GaAl3As2Sb2 (P3m1)

The starting structure is that of AlAs (P6_3mc), with 1/2 of the As replaced by Sb and 1/4 of the Al replaced by Ga in one ordered arrangement.

How was it computed?
We optimised the atoms and lattice with plane-wave PBEsol in VASP, keeping the symmetry. For comparison we relaxed it with the machine-learned potential SevenNet-0, r2SCAN (GPAW) and PBE (GPAW).

Computing times, on virtual CPUs of a shared server
Method | k-points | One run
PBEsol (VASP) | 8×8×2 | not given
PBE (GPAW) | 8×8×2 | 95 s on 2 CPUs
r2SCAN (GPAW) | 8×8×2 | 4.9 min on 6 CPUs
SevenNet-0 | n/a | under 1 s on 1 CPU
One run is the wall time to compute the 8-atom cell from scratch, at fixed geometry with those k-points, plus any analysis of its bands, orbitals and charges, which differs between methods.

Where are the atoms?
The crystal is trigonal (P3m1). Its primitive cell in fractional coordinates:
a, b, c = 4.176, 4.176, 13.777 Å; α, β, γ = 90°, 90°, 120°
Al 0.6667 0.3333 0.2587
Al 0.3333 0.6667 0.4922
Al 0.6667 0.3333 0.759
Ga 0.3333 0.6667 0.9936
As 0.6667 0.3333 0.4383
As 0.6667 0.3333 0.9385
Sb 0.3333 0.6667 0.1859
Sb 0.3333 0.6667 0.6858

Ga has 3 As at 2.53 and 1 Sb at 2.65 Å.

What does the calculation predict?
Method | Band gap (eV) | Formation energy (eV/atom) | Volume per atom (Å³) | Bulk modulus (GPa)
PBEsol | 0.00 | −0.201 | 26.01 | n/a
SevenNet-0 | n/a | −0.289 | 26.86 | 52
r2SCAN | 0.12 | −0.366 | 26.08 | n/a
PBE | 0.00 | −0.260 | 26.88 | n/a

It has no band gap in PBEsol.

What is known of its stability?
At 0 K, SevenNet-0 finds no imaginary vibration in a supercell of 32 atoms.